Computed properties of In2Al2Se5S (C2)

In2Al2Se5S was built from InAlS3 (R32; itself made from In2S3 by substitution) by replacing 83.3% of the S by Se in an ordered pattern.

The geometry is from PBEsol (GPAW, 550 eV cutoff) under symmetry constraints. Single-point runs followed with r2SCAN (VASP). Values from the machine-learned potential PET-MAD-S 1.6 follow a separate relaxation.

Computing times, on virtual CPUs of a shared server
Method | k-points | One run
PBEsol (GPAW) | 7×7×7 | 3.8 min on 8 CPUs
r2SCAN (VASP) | 7×7×7 | not given
PET-MAD-S 1.6 | n/a | under 1 s on 1 CPU
One run is the wall time to compute the 10-atom cell from scratch, at fixed geometry with those k-points, plus any analysis of its bands, orbitals and charges, which differs between methods.

The formation energy's elemental references include the S8 molecule.

The crystal is monoclinic (C2). Its primitive cell in POSCAR format:
In2Al2Se5S
1.0
3.3189 1.8923 5.8926
-3.2869 1.8977 5.8728
0.0207 -3.8204 5.8926
Al S Se In
2 1 5 2
Direct
0.6077 0.5939 0.5973
0.4027 0.4061 0.3923
0.7749 0.5 0.2251
0.5014 0.2125 0.7834
0.2166 0.7875 0.4986
0.6808 0 0.3192
0.3254 0.6817 0.9958
0.0042 0.3183 0.6746
0.8966 0.8824 0.9103
0.0897 0.1176 0.1034

Al has 1 S at 2.50 and 5 Se at 2.51 to 2.61 Å; In has 1 S at 2.57 and 5 Se at 2.66 to 2.86 Å.

At 0 K, PET-MAD-S 1.6 finds no imaginary vibration in a supercell of 80 atoms.

Method | Band gap (eV) | Formation energy (eV/atom) | Volume per atom (Å³) | Bulk modulus (GPa)
PBEsol | 0.29 | −0.657 | 22.22 | n/a
PET-MAD-S 1.6 | n/a | −0.792 | 22.49 | 76
r2SCAN | 0.92 | n/a | n/a | n/a